Tetragonal Co7GeSi6 from first principles

The starting structure is that of CoSi (Pm-3m), with 1/7 of the Si replaced by Ge in one ordered arrangement.

Structure relaxed by PBEsol in the program VASP. Also run on that structure: r2SCAN (VASP). Relaxed separately: the machine-learned potential SevenNet-0.

Computing times, on virtual CPUs of a shared Intel Xeon server
Method | k-points | One run
PBEsol (VASP) | 11×11×2 | 5.6 min on 8 CPUs
r2SCAN (VASP) | 11×11×2 | 9.6 min on 16 CPUs
SevenNet-0 | n/a | under 1 s on 1 CPU
One run is the wall time to compute the 14-atom cell from scratch, at fixed geometry with those k-points, plus any analysis of its bands, orbitals and charges, which differs between methods.

A machine-learned potential finds that this structure, once disturbed, distorts and gains at least 34 meV per atom. The density of states is a broadened average over interpolated bands, and can be 20% or more from the value at the Fermi level itself. The spins were started parallel, and another order may lie lower.

{"space_group": "P4/mmm (No. 123)", "abc_angstrom": [2.718, 2.718, 20.224], "angles": [90, 90, 90], "sites": [["Si", "2h", 0.5, 0.5, 0.1495], ["Si", "2h", 0.5, 0.5, 0.2896], ["Si", "2h", 0.5, 0.5, 0.4298], ["Co", "2g", 0, 0, 0.22], ["Co", "2g", 0, 0, 0.0836], ["Co", "2g", 0, 0, 0.3593], ["Co", "1b", 0, 0, 0.5], ["Ge", "1c", 0.5, 0.5, 0]]}

Property | Method and value
Formation energy (eV/atom) | PBEsol gives −0.480, SevenNet-0 gives −0.410
Spin moment per atom (μB) | PBEsol gives 0.24, r2SCAN gives 0.40
Volume per atom (Å³) | PBEsol gives 10.68, SevenNet-0 gives 11.01
Density of states within 0.4 eV of E_F (states/eV per atom) | PBEsol gives 0.65, r2SCAN gives 0.38

It has no band gap in PBEsol, and the states at the Fermi level are mainly Co d.

At 0 K, SevenNet-0 finds it unstable, with imaginary vibration at the zone centre (down to 43i cm⁻¹).